Relaxed structures: HfSnS2Te2

In HfSnS2Te2, one Te atom in 12 (site 3 of 3) was replaced by As, Se or Sb. All runs used one cell of 36 atoms, in which the atoms and the lattice relaxed.

HfSnS2Te2 (Cm), relaxed in r2SCAN:
{"group": "Cm", "cell": {"a": 14.02, "b": 7.454, "c": 7.96, "beta": 122.62}, "sites": [["Hf", "4b", 0.3959, 0.2541, 0.3992], ["S", "2a", 0.3617, 0.5, 0.5692], ["S", "2a", 0.39, 0, 0.1764], ["S", "4b", 0.1072, 0.2585, 0.6052], ["Sn", "2a", 0.1083, 0.5, 0.3677], ["Sn", "2a", 0.1154, 0.5, 0.8532], ["Te", "2a", 0.3687, 0, 0.6467], ["Te", "2a", 0.3705, 0.5, 0.0975], ["Te", "4b", 0.1396, 0.2009, 0.1403]]}

HfSnS2Te2 (Cm), relaxed in PBEsol:
{"group": "Cm", "cell": {"a": 13.674, "b": 7.356, "c": 7.889, "beta": 122.26}, "sites": [["Hf", "4b", 0.3969, 0.2527, 0.4032], ["S", "2a", 0.3561, 0.5, 0.5701], ["S", "2a", 0.3867, 0, 0.1755], ["S", "4b", 0.1105, 0.2533, 0.6061], ["Sn", "2a", 0.1116, 0.5, 0.3674], ["Sn", "2a", 0.1147, 0.5, 0.8494], ["Te", "2a", 0.3626, 0, 0.6448], ["Te", "2a", 0.3775, 0.5, 0.1059], ["Te", "4b", 0.1379, 0.199, 0.1341]]}

As substituting for Te (site 3 of 3) in HfSnS2Te2 (Cm), 1 in 12, relaxed in r2SCAN:
36
Lattice="-4.8034 0 6.4135 9.7559 0 6.525 2.4762 11.1819 6.4692" pbc="T T T"
S 2.705 0 3.873
S -1.358 1.901 3.966
Te 2.351 3.738 4.226
Sn 4.662 0 5.614
Te 0.118 7.409 7.008
Te 0.179 0 7.073
Te 7.398 3.772 7.063
Te -3.469 1.54 7.226
Te 3.81 9.642 7.281
S -0.325 3.731 7.434
Te 3.855 5.241 7.392
S 7.205 0 7.462
Te 3.853 2.316 7.539
Hf 6.437 1.833 8.931
Sn 2.348 7.504 8.911
Hf -1.006 1.899 8.99
Sn 9.627 3.678 8.966
Hf -0.92 5.568 9.007
Hf 6.274 9.283 9.046
Sn 2.165 0 9.089
Hf 6.36 5.614 9.063
As 4.685 0 9.972
S -1.94 7.5 10.325
S 5.34 3.682 10.38
S 1.147 5.661 10.402
S 1.118 9.281 10.436
S 1.019 1.82 10.455
S 8.427 5.521 10.458
S 8.299 9.362 10.511
Te 4.827 7.444 10.695
Sn 7.328 3.734 12.009
Sn 0.048 7.447 11.953
Te 6.331 5.941 13.862
S 2.151 7.451 13.903
Te 6.329 8.866 14.009
Hf 8.913 9.349 15.4

As substituting for Te (site 3 of 3) in HfSnS2Te2 (Cm), 1 in 12, relaxed in PBEsol:
36
Lattice="-4.8155 0 6.3136 9.6585 0 6.332 2.4215 11.0195 6.3228" pbc="T T T"
S 2.674 0 3.838
S -1.368 1.811 3.937
Te 2.378 3.701 4.204
Sn 4.711 0 5.516
Te 7.293 3.735 6.802
Te 0.056 7.284 6.793
Te 0.024 0 6.879
S 7.09 0 7.113
Te -3.533 1.464 7.157
S -0.391 3.661 7.247
Te 3.746 5.164 7.227
Te 3.704 9.555 7.167
Te 3.805 2.209 7.383
Hf 6.425 1.814 8.672
Sn 2.069 0 8.823
Hf -1.06 1.866 8.848
Sn 9.501 3.646 8.764
Hf -0.973 5.491 8.808
Hf 6.264 5.528 8.818
Sn 2.264 7.373 8.754
Hf 6.177 9.153 8.858
As 4.645 0 9.667
S 5.213 3.584 10.068
S -2.024 7.435 10.059
S 0.988 1.828 10.246
S 8.295 5.469 10.233
S 1.058 5.55 10.224
S 1.054 9.208 10.26
S 8.225 9.192 10.255
Te 4.799 7.318 10.526
Sn -0.06 7.351 11.744
Sn 7.177 3.668 11.753
Te 6.168 5.856 13.55
S 2.031 7.359 13.57
Te 6.226 8.811 13.706
Hf 8.847 9.206 14.995

Se substituting for Te (site 3 of 3) in HfSnS2Te2 (Cm), 1 in 12, relaxed in r2SCAN:
36
Lattice="-4.72 0 6.4126 9.7148 0 6.6155 2.4974 11.1529 6.514" pbc="T T T"
S -1.32 1.919 3.948
S 2.808 0 3.962
Te 2.299 3.718 4.187
Sn 4.831 0 5.584
Te 0.14 0 7.044
Te 0.14 7.465 7.083
Te 7.358 3.688 7.184
Te -3.38 1.499 7.321
Te 3.85 2.22 7.439
Te 3.841 5.215 7.43
Te 3.838 9.654 7.422
S -0.214 3.729 7.481
S 7.014 0 7.565
Sn 2.362 0 8.913
Hf -0.852 1.884 9.006
Hf -0.864 5.566 9.018
Sn 2.354 7.453 8.956
Sn 9.571 3.7 9.057
Hf 6.354 5.587 9.12
Hf 6.365 9.269 9.108
Hf 6.311 1.77 9.167
S 1.202 1.796 10.44
S -1.946 7.453 10.383
Se 4.944 0 10.519
S 5.271 3.7 10.485
S 1.172 5.64 10.456
S 1.177 9.234 10.462
S 8.419 9.357 10.542
S 8.389 5.513 10.557
Te 4.797 7.435 10.701
Sn 0.07 7.44 12.001
Sn 7.287 3.713 12.102
Te 6.339 5.938 13.944
S 2.284 7.424 13.995
Te 6.347 8.933 13.953
Hf 8.808 9.383 15.681

Se substituting for Te (site 3 of 3) in HfSnS2Te2 (Cm), 1 in 12, relaxed in PBEsol:
36
Lattice="-4.7119 0 6.3357 9.5648 0 6.4381 2.4265 11.0047 6.3869" pbc="T T T"
S 2.741 0 3.854
S -1.319 1.86 3.925
Te 2.301 3.672 4.122
Sn 4.77 0 5.483
Te 0.056 0 6.871
Te 0.041 7.375 6.908
Te 7.179 3.63 6.959
Te -3.41 1.46 7.244
Te 3.733 2.201 7.273
S -0.273 3.682 7.293
Te 3.716 5.129 7.292
Te 3.728 9.545 7.295
S 6.884 0 7.355
Sn 2.281 0 8.757
Sn 9.379 3.651 8.845
Sn 2.24 7.354 8.794
Hf -0.874 1.852 8.855
Hf -0.893 5.502 8.863
Hf 6.246 5.502 8.914
Hf 6.264 9.152 8.906
Hf 6.189 1.754 8.975
S 5.114 3.66 10.244
S -2.024 7.345 10.192
Se 4.833 0 10.333
S 1.153 1.812 10.279
S 1.111 5.526 10.299
S 8.249 5.479 10.35
S 1.107 9.145 10.312
S 8.291 9.193 10.33
Te 4.727 7.333 10.509
Sn 0.001 7.337 11.836
Sn 7.14 3.668 11.887
Te 6.142 5.876 13.679
S 2.154 7.323 13.68
Te 6.159 8.804 13.66
Hf 8.615 9.251 15.362

Sb substituting for Te (site 3 of 3) in HfSnS2Te2 (Cm), 1 in 12, relaxed in r2SCAN:
36
Lattice="-4.9626 0 6.1206 10.2753 0 6.3828 2.6564 11.3725 6.2517" pbc="T T T"
S -1.238 2.048 3.759
S 2.803 0 4.085
Te 2.361 3.944 4.165
Sn 4.945 0 5.519
Te 0.341 7.394 6.608
Te -0.523 0 6.713
Te 7.96 3.978 6.739
Te -3.677 1.747 7.022
S 7.678 0 7.084
Te 4.302 5.349 7.077
S -0.308 3.693 7.181
Te 3.942 9.625 7.153
Te 4.397 2.029 7.596
Sn 1.841 0 8.429
Hf 7.199 1.957 8.518
Sn 2.669 7.367 8.493
Sn 10.288 4.005 8.624
Hf -0.866 5.628 8.656
Hf -1.252 1.926 8.76
Hf 6.753 5.745 8.787
Hf 6.367 9.447 8.891
Sb 4.88 0 9.635
S -1.685 7.743 9.892
S 0.885 1.849 10.036
S 5.934 3.63 10.024
S 1.273 5.725 9.978
S 1.418 9.324 10.01
S 8.892 5.648 10.109
S 8.503 9.524 10.167
Te 5.017 7.429 10.417
Sn 0.271 7.593 11.599
Sn 7.89 3.779 11.73
Te 6.958 6.024 13.329
S 2.348 7.679 13.433
Te 7.054 9.343 13.848
Hf 9.855 9.415 14.77

Sb substituting for Te (site 3 of 3) in HfSnS2Te2 (Cm), 1 in 12, relaxed in PBEsol (doubtful: this method may have relaxed the cell to another structure than the given one):
36
Lattice="-4.8493 0 6.1563 9.892 0 6.2993 2.5213 11.1079 6.2278" pbc="T T T"
S -1.265 1.873 3.784
S 2.651 0 3.875
Te 2.363 3.803 4.154
Sn 4.71 0 5.532
Te 0.185 7.271 6.583
Te -0.119 0 6.72
Te 7.556 3.837 6.654
S 7.211 0 6.956
Te -3.561 1.543 6.953
Te 3.809 9.565 7.025
S -0.314 3.645 7.109
Te 4.009 5.183 7.079
Te 4.015 2.127 7.54
Hf 6.788 1.896 8.49
Sn 2.466 7.326 8.51
Sn 9.837 3.781 8.582
Hf -0.898 5.505 8.627
Sn 1.941 0 8.662
Hf -1.153 1.877 8.709
Hf 6.472 5.602 8.699
Hf 6.218 9.231 8.781
Sb 4.735 0 9.751
S 5.534 3.568 9.948
S -1.837 7.54 9.876
S 1.175 5.576 9.995
S 1.257 9.235 10.012
S 0.888 1.854 10.095
S 8.545 5.532 10.067
S 8.259 9.254 10.167
Te 4.884 7.305 10.381
Sn 7.506 3.7 11.623
Sn 0.135 7.407 11.552
Te 6.531 5.925 13.306
S 2.208 7.463 13.336
Te 6.536 8.981 13.767
Hf 9.31 9.212 14.718
